Relaxed structures: FeGa2Te4

In FeGa2Te4, every Te atom was replaced by S or Se. Each began in the structure of FeGa2Te4, and the atoms and the lattice relaxed within its symmetry.

FeGa2Se4 (P-42m), spin-polarized, not the ground state, relaxed in PBEsol:
{"group": "P-42m", "cell": {"a": 5.408, "c": 5.58}, "sites": [["Fe", "1a", 0, 0, 0], ["Ga", "2f", 0, 0.5, 0.5], ["Se", "4n", 0.2631, 0.2631, 0.2311]]}
